Computed properties of Ca3Ag3AsP2 (P3)

Ca3Ag3AsP2 was modelled from CaAgP (P-62m) by replacing 33.3% of the P by As in an ordered pattern, then rearranging the As and P atoms into a pattern of space group P3.

The geometry is from r2SCAN (our DFT code, 500 eV cutoff) under symmetry constraints. Values from PBEsol (our DFT code) and the machine-learned potential PET-OMat-S follow a separate relaxation.

Computing times, on virtual CPUs of a shared Intel Xeon (Granite Rapids) server
Method | k-points | One run
r2SCAN (our DFT code) | 3×3×3 | 84 s on 1 CPU
r2SCAN (VASP) | 3×3×3 | not given
PBEsol (our DFT code) | 3×3×3 | 51 s on 1 CPU
r2SCAN+D3(BJ)-ATM (our DFT code) | 3×3×3 | 59 s on 1 CPU
HSE06 (our DFT code) | 2×2×1 | 2.1 min on 1 CPU
PET-OMat-S | n/a | under 1 s on 1 CPU
One run is the wall time to compute the 18-atom cell from scratch, at fixed geometry with those k-points, plus any analysis of its bands, orbitals and charges, which differs between methods.

The formation energy's elemental references include orthorhombic P.

The crystal is trigonal, P3 (No. 143), with a = 7.091 Å, c = 8.429 Å. Its sites are As 1a (0, 0, 0.252), 1b (1/3, 2/3, 0.999); P 1a (0, 0, 0.747), 1b (1/3, 2/3, 0.501), 1c (2/3, 1/3, 0.999), 1c (2/3, 1/3, 0.501); Ca 3d (0.5840, 0.0017, 0.252), 3d (0.5907, 0.0015, 0.748); Ag 3d (0.2548, 0.0089, 0.995), 3d (0.0010, 0.2561, 0.505).

Formation energy (eV/atom): r2SCAN gives −0.885, PBEsol gives −0.813, PET-OMat-S gives −0.767
Volume per atom (Å³): r2SCAN gives 20.39, PBEsol gives 19.61, PET-OMat-S gives 20.76
Bulk modulus (GPa): PBEsol gives 75, PET-OMat-S gives 64
Shear modulus (GPa): PBEsol gives 46, PET-OMat-S gives 38
Debye temperature from elasticity (K): PBEsol gives 354, PET-OMat-S gives 328

It has no band gap in r2SCAN.

At 0 K, PBEsol finds no imaginary vibration at the zone centre.